Crystal record: Cr2Ni3B6 (Amm2)

The starting structure is Materials Project mp-1226092.

VASP relaxed the atoms and the lattice in PBE, with PBE PAW potentials (B, Cr_pv, Ni_pv), a 520 eV cutoff, Gaussian smearing of 0.1 eV and 9×9×9 k-points along the computed cell's own vectors. The spins are collinear and spin–orbit coupling is left out, so no moment has an orbital part. An atom's moment is the part within a sphere round it, so the atoms' moments needn't add up to the cell's.

Computing times, on virtual CPUs of a shared server
Method | k-points | Work | Runs | Total CPU time
PBE (VASP) | 9×9×9 | 1 cell of 11 atoms, relaxed | 6 | 6.7 h
A total includes any relaxation, mostly from another method's geometry, and further runs for band edges, spin states, other properties or references, whose cells and meshes can differ.

The PBE formation energy is against the pure elements, each relaxed by the same method, and has no fitted corrections. In a test on known compounds, such values lay typically 0.05 eV per atom from measured enthalpies, and over 0.18 in one case of ten. It doesn't show whether the crystal is stable against other compounds.

The crystal is orthorhombic, Amm2 (No. 38), with a = 2.946 Å, b = 2.958 Å, c = 20.066 Å. These and the sites are of the conventional cell, and the computed one has 11 atoms.

Element | Site | Position | Spin moment in PBE (μB)
B | 2b | 1/2, 0, 0.4577 | 0.00
B | 2b | 1/2, 0, 0.5440 | 0.00
B | 2a | 0, 0, 0.2751 | 0.00
B | 2a | 0, 0, 0.7246 | 0.00
B | 2b | 1/2, 0, 0.0896 | 0.00
B | 2b | 1/2, 0, 0.9096 | 0.00
Cr | 2a | 0, 0, 0.0006 | 0.00
Cr | 2a | 0, 0, 0.3839 | 0.00
Ni | 2a | 0, 0, 0.6190 | 0.00
Ni | 2b | 1/2, 0, 0.1946 | 0.00
Ni | 2b | 1/2, 0, 0.8013 | 0.00

Property | Method and value
Net spin moment of the 11-atom cell | PBE gives 0.00 μB
Formation energy | PBE gives −0.326 eV/atom
Volume | PBE gives 7.95 Å³ per atom

In PBE the state given has no atom with a moment of 0.1 μB or more, and no gap or one of under 0.1 eV. Its spins started with sizes of 3 μB on Cr and 1.5 μB on Ni. The crystal was first relaxed from a start with parallel spins, and two other patterns of signs were then tried at that geometry. Both ended with much the same moments as the first. An order that wasn't tried may lie lower. The relaxation kept the symmetry of the atoms and their starting spins. Any distortions of under 0.02 Å were then averaged out.